Relaxed structures: Ti12InSn3

One point defect at a time was put into Ti12InSn3: Ti vacancy (site 1 of 5); Sn vacancy (site 1 of 2). The perfect cell has 32 atoms. Its lattice was held, and the atoms relaxed.

Ti12InSn3 (Pmmm), relaxed in r2SCAN:
{"group": "Pmmm", "cell": {"a": 5.229, "b": 5.229, "c": 10.463}, "sites": [["In", "1f", 0.5, 0.5, 0], ["Sn", "1h", 0.5, 0.5, 0.5], ["Sn", "2q", 0, 0, 0.2503], ["Ti", "2m", 0, 0.2504, 0], ["Ti", "2n", 0, 0.25, 0.5], ["Ti", "2s", 0.5, 0, 0.1228], ["Ti", "2s", 0.5, 0, 0.3732], ["Ti", "4x", 0.2504, 0.5, 0.2509]]}

Ti12InSn3 (Pmmm), relaxed in PBEsol:
{"group": "Pmmm", "cell": {"a": 5.177, "b": 5.178, "c": 10.361}, "sites": [["In", "1f", 0.5, 0.5, 0], ["Sn", "1h", 0.5, 0.5, 0.5], ["Sn", "2q", 0, 0, 0.2504], ["Ti", "2m", 0, 0.2504, 0], ["Ti", "2n", 0, 0.2498, 0.5], ["Ti", "2s", 0.5, 0, 0.1229], ["Ti", "2s", 0.5, 0, 0.3734], ["Ti", "4x", 0.2505, 0.5, 0.2507]]}

Ti12InSn3 (Pmmm), relaxed in r2SCAN+SOC:
{"group": "Pmmm", "cell": {"a": 5.228, "b": 5.228, "c": 10.461}, "sites": [["In", "1f", 0.5, 0.5, 0], ["Sn", "1h", 0.5, 0.5, 0.5], ["Sn", "2q", 0, 0, 0.2503], ["Ti", "2m", 0, 0.2504, 0], ["Ti", "2n", 0, 0.25, 0.5], ["Ti", "2s", 0.5, 0, 0.1228], ["Ti", "2s", 0.5, 0, 0.3732], ["Ti", "4x", 0.2504, 0.5, 0.2509]]}

A neutral Ti vacancy (site 1 of 5) in Ti12InSn3 (Pmmm), 32-atom cell, relaxed in r2SCAN:
{"group": "Fmm2", "cell": {"a": 10.458, "b": 20.926, "c": 10.458}, "sites": [["In", "8d", 0.2467, 0, 0.2525], ["Sn", "8b", 0.25, 0.25, 0.2487], ["Sn", "8c", 0, 0.1238, 0.5014], ["Sn", "8c", 0, 0.1263, 0.9981], ["Ti", "4a", 0, 0, 0.1052], ["Ti", "4a", 0, 0, 0.374], ["Ti", "4a", 0, 0, 0.6359], ["Ti", "8c", 0, 0.2485, 0.625], ["Ti", "8c", 0, 0.2486, 0.3747], ["Ti", "16e", 0.1241, 0.1245, 0.2475], ["Ti", "16e", 0.1276, 0.1263, 0.7499], ["Ti", "16e", 0.2449, 0.0614, 0.5058], ["Ti", "16e", 0.249, 0.1861, 0.4991]]}

A neutral Ti vacancy (site 1 of 5) in Ti12InSn3 (Pmmm), 32-atom cell, relaxed in PBEsol:
{"group": "Fmm2", "cell": {"a": 10.354, "b": 20.722, "c": 10.356}, "sites": [["In", "8d", 0.2475, 0, 0.253], ["Sn", "8b", 0.25, 0.25, 0.249], ["Sn", "8c", 0, 0.1237, 0.5009], ["Sn", "8c", 0, 0.1262, 0.998], ["Ti", "4a", 0, 0, 0.1055], ["Ti", "4a", 0, 0, 0.3738], ["Ti", "4a", 0, 0, 0.6354], ["Ti", "8c", 0, 0.2483, 0.625], ["Ti", "8c", 0, 0.2485, 0.3751], ["Ti", "16e", 0.1242, 0.1244, 0.2476], ["Ti", "16e", 0.1274, 0.1263, 0.7494], ["Ti", "16e", 0.2452, 0.0612, 0.5057], ["Ti", "16e", 0.2489, 0.186, 0.4994]]}

A neutral Ti vacancy (site 1 of 5) in Ti12InSn3 (Pmmm), 32-atom cell, relaxed in r2SCAN+SOC:
{"group": "Fmm2", "cell": {"a": 10.456, "b": 20.922, "c": 10.457}, "sites": [["In", "8d", 0.2467, 0, 0.2525], ["Sn", "8b", 0.25, 0.25, 0.2487], ["Sn", "8c", 0, 0.1238, 0.5014], ["Sn", "8c", 0, 0.1263, 0.9981], ["Ti", "4a", 0, 0, 0.1051], ["Ti", "4a", 0, 0, 0.374], ["Ti", "4a", 0, 0, 0.6361], ["Ti", "8c", 0, 0.2485, 0.6249], ["Ti", "8c", 0, 0.2486, 0.3747], ["Ti", "16e", 0.124, 0.1245, 0.2475], ["Ti", "16e", 0.1276, 0.1263, 0.7499], ["Ti", "16e", 0.245, 0.0614, 0.5058], ["Ti", "16e", 0.249, 0.1861, 0.4991]]}

A neutral Sn vacancy (site 1 of 2) in Ti12InSn3 (Pmmm), 32-atom cell, relaxed in r2SCAN:
{"group": "Fmmm", "cell": {"a": 10.458, "b": 10.458, "c": 20.926}, "sites": [["In", "8i", 0, 0, 0.251], ["Sn", "4a", 0, 0, 0], ["Sn", "16j", 0.25, 0.25, 0.1255], ["Ti", "16k", 0.25, 0.1248, 0.25], ["Ti", "16m", 0, 0.2486, 0.1874], ["Ti", "16m", 0, 0.2488, 0.4381], ["Ti", "16n", 0.1215, 0, 0.3795], ["Ti", "16n", 0.1276, 0, 0.1253], ["Ti", "16o", 0.2462, 0.1252, 0.5]]}

A neutral Sn vacancy (site 1 of 2) in Ti12InSn3 (Pmmm), 32-atom cell, relaxed in PBEsol:
{"group": "Fmmm", "cell": {"a": 10.354, "b": 10.356, "c": 20.722}, "sites": [["In", "8i", 0, 0, 0.2515], ["Sn", "4a", 0, 0, 0], ["Sn", "16j", 0.25, 0.25, 0.1254], ["Ti", "16k", 0.25, 0.1247, 0.25], ["Ti", "16m", 0, 0.2472, 0.4382], ["Ti", "16m", 0, 0.2483, 0.1874], ["Ti", "16n", 0.1216, 0, 0.3802], ["Ti", "16n", 0.1271, 0, 0.1256], ["Ti", "16o", 0.2448, 0.1251, 0.5]]}

A neutral Sn vacancy (site 1 of 2) in Ti12InSn3 (Pmmm), 32-atom cell, relaxed in r2SCAN+SOC:
{"group": "Fmmm", "cell": {"a": 10.456, "b": 10.457, "c": 20.922}, "sites": [["In", "8i", 0, 0, 0.251], ["Sn", "4a", 0, 0, 0], ["Sn", "16j", 0.25, 0.25, 0.1255], ["Ti", "16k", 0.25, 0.1248, 0.25], ["Ti", "16m", 0, 0.2486, 0.1875], ["Ti", "16m", 0, 0.2488, 0.4381], ["Ti", "16n", 0.1216, 0, 0.3795], ["Ti", "16n", 0.1276, 0, 0.1252], ["Ti", "16o", 0.2464, 0.1252, 0.5]]}
